Computed properties of Sn2SiGeS8 (Imm2)

Sn2SiGeS8 was modelled from SnGeO4 (I41md; itself made from SnO2 by substitution) by replacing 50% of the Ge by Si in an ordered pattern, then replacing O by S.

How was it computed?
VASP relaxed the cell in PBEsol, with PBE PAW potentials (Si, S, Ge_d, Sn_d), a 520 eV cutoff, Gaussian smearing of 0.1 eV. A copy was also relaxed with the machine-learned potential MACE-MPA-0.

Computing times, on virtual CPUs of a shared server
Method | k-points | One run
PBEsol (VASP) | 5×5×5 | 2.4 min on 2 CPUs
MACE-MPA-0 | n/a | under 1 s on 1 CPU
One run is the wall time to compute the 12-atom cell from scratch, at fixed geometry with those k-points, plus any analysis of its bands, orbitals and charges, which differs between methods.

A machine-learned potential finds that this structure, once disturbed, distorts and gains at least 148 meV per atom. The formation energy's elemental references include the S8 molecule.

Where are the atoms?
The crystal is orthorhombic, Imm2 (No. 44), with a = 8.354 Å, b = 8.392 Å, c = 7.164 Å. Its sites are S 4d (0, 0.315, 0.771), 4c (0.197, 0, 0.489), 4d (0, 0.312, 0.228), 4c (0.191, 0, 0.013); Si 2b (1/2, 0, 0.499); Ge 2a (0, 0, 0.252); Sn 2a (0, 0, 0.749), 2b (0, 1/2, 0.499). Si has 6 S at 2.26 to 2.53 Å; Sn has 6 S at 2.47 to 2.65 Å; Ge has 6 S at 2.34 to 2.63 Å.

What does the calculation predict?
Property | PBEsol | MACE-MPA-0
Formation energy (eV/atom) | −0.209 | −0.141
Volume per atom (Å³) | 20.93 | 21.96

It has no band gap in PBEsol.

What is known of its stability?
At 0 K, MACE-MPA-0 finds it unstable, with imaginary vibration at the zone centre (down to 264i cm⁻¹).